Relaxed structures: CsHg

In CsHg, a fraction x of the Cs atoms was replaced by Rb. Every composition used one cell of 8 atoms with 4 of these sites, and the atoms and the lattice relaxed.

Cs3RbHg4 (P1), relaxed in PBEsol:
8
Lattice="7.0617 0.0076 0.0203 -0.2145 7.3415 0.0037 -1.7462 -2.3248 6.8851" pbc="T T T"
Hg 2.345 5.421 0.37
Rb 1.008 1.817 0.943
Hg 4.216 3.753 1.991
Cs 4.424 0.122 3.112
Cs 0.674 4.906 3.788
Hg 0.878 1.255 4.925
Cs 4.113 3.228 5.959
Hg 2.745 -0.405 6.549

Cs3RbHg4 (P1), relaxed in HSE06:
8
Lattice="7.4125 -0.0349 -0.0508 -0.27 7.7528 -0.031 -1.8884 -2.4788 7.1506" pbc="T T T"
Hg 2.366 5.589 0.334
Rb 1.093 1.937 0.905
Hg 4.321 3.932 2.031
Cs 4.608 0.114 3.128
Cs 0.634 5.132 3.929
Hg 0.931 1.283 5.033
Cs 4.18 3.343 6.169
Hg 2.884 -0.373 6.746

CsRbHg2 (P-1), relaxed in PBEsol:
{"group": "P-1", "cell": {"a": 6.979, "b": 7.294, "c": 7.426, "alpha": 108.13, "beta": 103.37, "gamma": 90.91}, "sites": [["Cs", "2i", 0.2567, 0.8421, 0.5497], ["Hg", "2i", 0.3128, 0.3983, 0.712], ["Hg", "2i", 0.3663, 0.7578, 0.0516], ["Rb", "2i", 0.1826, 0.2903, 0.1348]]}

CsRbHg2 (P-1), relaxed in HSE06:
{"group": "P-1", "cell": {"a": 7.305, "b": 7.68, "c": 7.728, "alpha": 108.44, "beta": 104.13, "gamma": 92.18}, "sites": [["Cs", "2i", 0.2565, 0.8387, 0.5547], ["Hg", "2i", 0.3211, 0.3934, 0.7059], ["Hg", "2i", 0.3563, 0.743, 0.0513], ["Rb", "2i", 0.1884, 0.2886, 0.1264]]}

CsRb3Hg4 (P1), relaxed in PBEsol:
8
Lattice="6.9107 0.0807 0.0743 -0.1339 7.202 -0.0206 -1.6792 -2.3213 6.7724" pbc="T T T"
Hg 2.378 5.41 0.39
Rb 0.983 1.778 0.946
Hg 4.22 3.71 2.002
Rb 4.3 0.16 3.069
Cs 0.704 4.83 3.717
Hg 0.914 1.249 4.847
Rb 4.126 3.149 5.879
Hg 2.765 -0.44 6.455

CsRb3Hg4 (P1), relaxed in HSE06:
8
Lattice="7.2031 0.0391 0.0189 -0.1871 7.5416 -0.033 -1.7911 -2.4316 7.0104" pbc="T T T"
Hg 2.373 5.548 0.379
Rb 1.054 1.863 0.932
Hg 4.312 3.865 2.054
Rb 4.451 0.152 3.095
Cs 0.663 5.033 3.864
Hg 0.962 1.277 4.959
Rb 4.18 3.259 6.069
Hg 2.905 -0.4 6.634

RbHg (P-1), relaxed in r2SCAN:
{"group": "P-1", "cell": {"a": 6.926, "b": 7.261, "c": 7.395, "alpha": 108.93, "beta": 103.02, "gamma": 90.28}, "sites": [["Hg", "2i", 0.3043, 0.3965, 0.7074], ["Hg", "2i", 0.3628, 0.7604, 0.0599], ["Rb", "2i", 0.1854, 0.2918, 0.1414], ["Rb", "2i", 0.2602, 0.8436, 0.556]]}

RbHg (P-1), relaxed in PBEsol:
{"group": "P-1", "cell": {"a": 6.861, "b": 7.015, "c": 7.279, "alpha": 106.89, "beta": 102.94, "gamma": 91.91}, "sites": [["Hg", "2i", 0.3097, 0.4001, 0.7143], ["Hg", "2i", 0.3789, 0.7784, 0.0494], ["Rb", "2i", 0.177, 0.2935, 0.1421], ["Rb", "2i", 0.2569, 0.8418, 0.5413]]}

RbHg (P-1), relaxed in HSE06:
{"group": "P-1", "cell": {"a": 7.124, "b": 7.426, "c": 7.547, "alpha": 108.29, "beta": 103.74, "gamma": 91.45}, "sites": [["Hg", "2i", 0.3132, 0.3947, 0.7039], ["Hg", "2i", 0.3596, 0.755, 0.0562], ["Rb", "2i", 0.1876, 0.2888, 0.135], ["Rb", "2i", 0.2599, 0.8434, 0.5551]]}
